Relaxed structures: GaTe

In a sheet of GaTe, one Te atom in 18 was replaced by Br or Sb. All runs used one cell of 36 atoms, in which the atoms and the in-plane lattice relaxed.

Br substituting for Te in a sheet of GaTe, 1 in 18, relaxed in PBE (GPAW):
36
Lattice="12.4422 0 0 -6.2211 10.7752 0 0 0 18.101" pbc="T T F"
Te 6.246 1.208 6.537
Te 10.343 1.208 6.537
Te -0.021 4.806 6.537
Te 4.169 4.806 6.537
Te -2.07 8.354 6.537
Te 6.218 8.354 6.537
Te 2.074 1.197 6.563
Te 8.295 4.789 6.552
Te 2.074 8.381 6.58
Ga 8.295 0.005 7.839
Ga -2.076 3.593 7.816
Ga 2.074 3.615 7.763
Ga 6.223 3.593 7.816
Ga -4.147 7.181 7.816
Ga -0.004 7.181 7.839
Ga 4.151 7.181 7.839
Ga -2.054 10.764 7.763
Ga 6.201 10.764 7.763
Ga 8.295 0.004 10.328
Ga 6.224 3.594 10.3
Ga 10.365 3.594 10.3
Ga 2.074 3.745 10.251
Ga -0.003 7.182 10.328
Ga 4.151 7.182 10.328
Ga 8.295 7.18 10.3
Ga -1.941 10.698 10.251
Ga 6.088 10.698 10.251
Br 2.074 1.197 11.223
Te 6.218 1.208 11.603
Te 10.371 1.208 11.603
Te -0.008 4.781 11.603
Te 4.156 4.781 11.603
Te 8.295 4.789 11.58
Te -2.085 8.377 11.603
Te 2.074 8.381 11.587
Te 6.232 8.377 11.603

Sb substituting for Te in a sheet of GaTe, 1 in 18, spin-polarized, relaxed in PBE (GPAW):
36
Lattice="12.4631 0 0 -6.2316 10.7934 0 0 0 18.101" pbc="T T F"
Te 8.309 4.797 6.531
Te 2.077 8.395 6.503
Te 2.077 1.199 6.632
Te 6.234 1.203 6.555
Te 10.383 1.203 6.555
Te -0.004 4.798 6.555
Te 4.159 4.798 6.555
Te -2.079 8.391 6.555
Te 6.233 8.391 6.555
Ga 2.077 3.622 7.842
Ga 6.239 3.602 7.809
Ga 10.378 3.602 7.809
Ga 0.014 7.204 7.794
Ga 4.14 7.204 7.794
Ga 8.309 7.187 7.809
Ga -2.056 10.781 7.842
Ga 2.077 10.777 7.794
Ga 6.211 10.781 7.842
Ga -2.079 3.599 10.287
Ga 6.233 3.599 10.287
Ga -4.154 7.194 10.287
Ga 0.01 7.202 10.265
Ga 4.144 7.202 10.265
Ga 2.077 10.781 10.265
Ga 0.033 0.019 10.355
Ga 4.122 0.019 10.355
Ga 2.077 3.56 10.355
Sb 2.077 1.199 11.529
Te 6.259 1.195 11.525
Te 10.359 1.195 11.525
Te -0.01 4.823 11.525
Te 4.164 4.823 11.525
Te 8.309 4.797 11.546
Te -2.06 8.373 11.525
Te 2.077 8.395 11.542
Te 6.214 8.373 11.525
